Relaxed structures: HfTe2

Superlattices of HfTe2 and VTe2 were built with (0001) interfaces. Each has n planes of Hf and then n of V, and n was varied. Each stands free: its atoms and lattice relaxed, so the two kinds of layer share one in-plane lattice. The two pure crystals are given unstrained, in the same structure.

HfTe2 (P-3m1), relaxed in rVV10 (our DFT code):
{"group": "P-3m1", "cell": {"a": 4.012, "c": 6.746}, "sites": [["Hf", "1a", 0, 0, 0], ["Te", "2d", "1/3", "2/3", 0.2633]]}

HfTe2 (P-3m1), relaxed in LDA (GPAW):
{"group": "P-3m1", "cell": {"a": 3.829, "c": 6.478}, "sites": [["Hf", "1a", 0, 0, 0], ["Te", "2d", "1/3", "2/3", 0.2737]]}

HfTe2 (P-3m1), relaxed in SCAN+rVV10 (VASP):
{"group": "P-3m1", "cell": {"a": 3.949, "c": 6.787}, "sites": [["Hf", "1a", 0, 0, 0], ["Te", "2d", "1/3", "2/3", 0.2571]]}

HfVTe4 (P-3m1), 1 + 1 superlattice, spin-polarized, unstable to distortion according to a learned potential, relaxed in LDA (GPAW):
{"group": "P-3m1", "cell": {"a": 3.683, "c": 12.68}, "sites": [["Hf", "1b", 0, 0, 0.5], ["Te", "2d", "1/3", "2/3", 0.1272], ["Te", "2d", "1/3", "2/3", 0.6452], ["V", "1a", 0, 0, 0]]}

HfVTe4 (P-3m1), 1 + 1 superlattice, spin-polarized, unstable to distortion according to a learned potential, relaxed in r2SCAN+D3(BJ) (our DFT code):
{"group": "P-3m1", "cell": {"a": 3.853, "c": 13.102}, "sites": [["Hf", "1b", 0, 0, 0.5], ["Te", "2d", "1/3", "2/3", 0.1221], ["Te", "2d", "1/3", "2/3", 0.6371], ["V", "1a", 0, 0, 0]]}

HfVTe4 (P-3m1), 1 + 1 superlattice, spin-polarized, unstable to distortion according to a learned potential, relaxed in SCAN+rVV10 (VASP):
{"group": "P-3m1", "cell": {"a": 3.82, "c": 13.209}, "sites": [["Hf", "1b", 0, 0, 0.5], ["Te", "2d", "1/3", "2/3", 0.1218], ["Te", "2d", "1/3", "2/3", 0.6367], ["V", "1a", 0, 0, 0]]}

HfVTe4 (P-3m1), 2 + 2 superlattice, spin-polarized, unstable to distortion according to a learned potential, relaxed in rVV10 (our DFT code):
{"group": "P-3m1", "cell": {"a": 3.898, "c": 26.292}, "sites": [["Hf", "2c", 0, 0, 0.3697], ["Te", "2d", "1/3", "2/3", 0.1807], ["Te", "2d", "1/3", "2/3", 0.4392], ["Te", "2d", "1/3", "2/3", 0.6998], ["Te", "2d", "1/3", "2/3", 0.9418], ["V", "2c", 0, 0, 0.1197]]}

HfVTe4 (P-3m1), 2 + 2 superlattice, spin-polarized, unstable to distortion according to a learned potential, relaxed in r2SCAN+D3(BJ) (our DFT code):
{"group": "P-3m1", "cell": {"a": 3.863, "c": 26.009}, "sites": [["Hf", "2c", 0, 0, 0.369], ["Te", "2d", "1/3", "2/3", 0.1796], ["Te", "2d", "1/3", "2/3", 0.4378], ["Te", "2d", "1/3", "2/3", 0.6998], ["Te", "2d", "1/3", "2/3", 0.9421], ["V", "2c", 0, 0, 0.1191]]}

VTe2 (P-3m1), spin-polarized, relaxed in rVV10 (our DFT code):
{"group": "P-3m1", "cell": {"a": 3.752, "c": 6.542}, "sites": [["Te", "2d", "1/3", "2/3", 0.2569], ["V", "1a", 0, 0, 0]]}

VTe2 (P-3m1), spin-polarized, relaxed in SCAN+rVV10 (VASP):
{"group": "P-3m1", "cell": {"a": 3.689, "c": 6.492}, "sites": [["Te", "2d", "1/3", "2/3", 0.2563], ["V", "1a", 0, 0, 0]]}
